Relaxed structures: HfMoCN

In HfMoCN, every Mo atom was replaced by Al, Cr, Ta or W. Each began in the structure of HfMoCN, and the atoms and the lattice relaxed within its symmetry.

HfAlCN (P3m1), unstable to distortion according to a learned potential, relaxed in r2SCAN (VASP):
{"group": "P3m1", "cell": {"a": 3.078, "c": 10.782}, "sites": [["Al", "1b", "1/3", "2/3", 0.5067], ["Al", "1b", "1/3", "2/3", 0.7384], ["C", "1a", 0, 0, 0.8643], ["C", "1c", "2/3", "1/3", 0.1329], ["Hf", "1b", "1/3", "2/3", 0.2545], ["Hf", "1b", "1/3", "2/3", 0.9821], ["N", "1a", 0, 0, 0.6196], ["N", "1c", "2/3", "1/3", 0.4014]]}

HfAlCN (P3m1), unstable to distortion according to a learned potential, relaxed in PBEsol (VASP):
{"group": "P3m1", "cell": {"a": 3.059, "c": 10.792}, "sites": [["Al", "1b", "1/3", "2/3", 0.5077], ["Al", "1b", "1/3", "2/3", 0.7401], ["C", "1a", 0, 0, 0.8626], ["C", "1c", "2/3", "1/3", 0.128], ["Hf", "1b", "1/3", "2/3", 0.2576], ["Hf", "1b", "1/3", "2/3", 0.9859], ["N", "1a", 0, 0, 0.6183], ["N", "1c", "2/3", "1/3", 0.3997]]}

HfCrCN (P3m1), spin-polarized, not the ground state, relaxed in r2SCAN (VASP):
{"group": "P3m1", "cell": {"a": 3.039, "c": 10.719}, "sites": [["C", "1a", 0, 0, 0.8495], ["C", "1c", "2/3", "1/3", 0.1226], ["Cr", "1b", "1/3", "2/3", 0.5096], ["Cr", "1b", "1/3", "2/3", 0.739], ["Hf", "1b", "1/3", "2/3", 0.2608], ["Hf", "1b", "1/3", "2/3", 0.9927], ["N", "1a", 0, 0, 0.6249], ["N", "1c", "2/3", "1/3", 0.401]]}

HfCrCN (P3m1), spin-polarized, not the ground state, relaxed in PBEsol (VASP):
{"group": "P3m1", "cell": {"a": 3.002, "c": 10.666}, "sites": [["C", "1a", 0, 0, 0.8476], ["C", "1c", "2/3", "1/3", 0.1243], ["Cr", "1b", "1/3", "2/3", 0.5092], ["Cr", "1b", "1/3", "2/3", 0.7356], ["Hf", "1b", "1/3", "2/3", 0.2615], ["Hf", "1b", "1/3", "2/3", 0.9924], ["N", "1a", 0, 0, 0.6252], ["N", "1c", "2/3", "1/3", 0.4043]]}

HfTaCN (P3m1), relaxed in r2SCAN (VASP):
{"group": "P3m1", "cell": {"a": 3.106, "c": 11.391}, "sites": [["C", "1a", 0, 0, 0.8683], ["C", "1c", "2/3", "1/3", 0.1258], ["Hf", "1b", "1/3", "2/3", 0], ["Hf", "1b", "1/3", "2/3", 0.2487], ["N", "1a", 0, 0, 0.6166], ["N", "1c", "2/3", "1/3", 0.387], ["Ta", "1b", "1/3", "2/3", 0.5012], ["Ta", "1b", "1/3", "2/3", 0.7522]]}

HfTaCN (P3m1), relaxed in PBEsol (VASP):
{"group": "P3m1", "cell": {"a": 3.078, "c": 11.383}, "sites": [["C", "1a", 0, 0, 0.8677], ["C", "1c", "2/3", "1/3", 0.1253], ["Hf", "1b", "1/3", "2/3", 0.2486], ["Hf", "1b", "1/3", "2/3", 0.9996], ["N", "1a", 0, 0, 0.62], ["N", "1c", "2/3", "1/3", 0.3861], ["Ta", "1b", "1/3", "2/3", 0.5014], ["Ta", "1b", "1/3", "2/3", 0.7512]]}

HfWCN (P3m1), unstable to distortion according to a learned potential, relaxed in r2SCAN (VASP):
{"group": "P3m1", "cell": {"a": 3.029, "c": 11.446}, "sites": [["C", "1a", 0, 0, 0.862], ["C", "1c", "2/3", "1/3", 0.1225], ["Hf", "1b", "1/3", "2/3", 0.001], ["Hf", "1b", "1/3", "2/3", 0.2509], ["N", "1a", 0, 0, 0.6277], ["N", "1c", "2/3", "1/3", 0.3858], ["W", "1b", "1/3", "2/3", 0.5023], ["W", "1b", "1/3", "2/3", 0.748]]}

HfWCN (P3m1), unstable to distortion according to a learned potential, relaxed in PBEsol (VASP):
{"group": "P3m1", "cell": {"a": 3.006, "c": 11.428}, "sites": [["C", "1a", 0, 0, 0.8614], ["C", "1c", "2/3", "1/3", 0.1237], ["Hf", "1b", "1/3", "2/3", 0.0004], ["Hf", "1b", "1/3", "2/3", 0.2509], ["N", "1a", 0, 0, 0.6277], ["N", "1c", "2/3", "1/3", 0.3865], ["W", "1b", "1/3", "2/3", 0.5022], ["W", "1b", "1/3", "2/3", 0.7472]]}

HfTaCN (P3m1), held on the lattice of HfMoCN, relaxed in r2SCAN (VASP):
{"group": "P3m1", "cell": {"a": 3.041, "c": 11.352}, "sites": [["C", "1a", 0, 0, 0.8688], ["C", "1c", "2/3", "1/3", 0.1258], ["Hf", "1b", "1/3", "2/3", 0.2486], ["Hf", "1b", "1/3", "2/3", 0.9999], ["N", "1a", 0, 0, 0.6189], ["N", "1c", "2/3", "1/3", 0.3849], ["Ta", "1b", "1/3", "2/3", 0.5012], ["Ta", "1b", "1/3", "2/3", 0.752]]}

HfTaCN (P3m1), held on the lattice of HfMoCN, relaxed in PBEsol (VASP):
{"group": "P3m1", "cell": {"a": 3.012, "c": 11.335}, "sites": [["C", "1a", 0, 0, 0.8682], ["C", "1c", "2/3", "1/3", 0.1254], ["Hf", "1b", "1/3", "2/3", 0.2487], ["Hf", "1b", "1/3", "2/3", 0.9996], ["N", "1a", 0, 0, 0.6214], ["N", "1c", "2/3", "1/3", 0.3843], ["Ta", "1b", "1/3", "2/3", 0.5013], ["Ta", "1b", "1/3", "2/3", 0.7511]]}
